Relaxed structures: Nd2CoO4

In Nd2CoO4, every Co atom was replaced by Cr, Mn or Cu. Each began in the structure of Nd2CoO4, and the atoms and the lattice relaxed within its symmetry.

Nd2MnO4 (Fmmm), held on the lattice of Nd2CoO4, spin-polarized, relaxed in PBEsol:
{"group": "Fmmm", "cell": {"a": 5.213, "b": 5.273, "c": 12.286}, "sites": [["Mn", "4a", 0, 0, 0], ["Nd", "8i", 0, 0, 0.3585], ["O", "8e", 0.25, 0.25, 0], ["O", "8i", 0, 0, 0.1777]]}
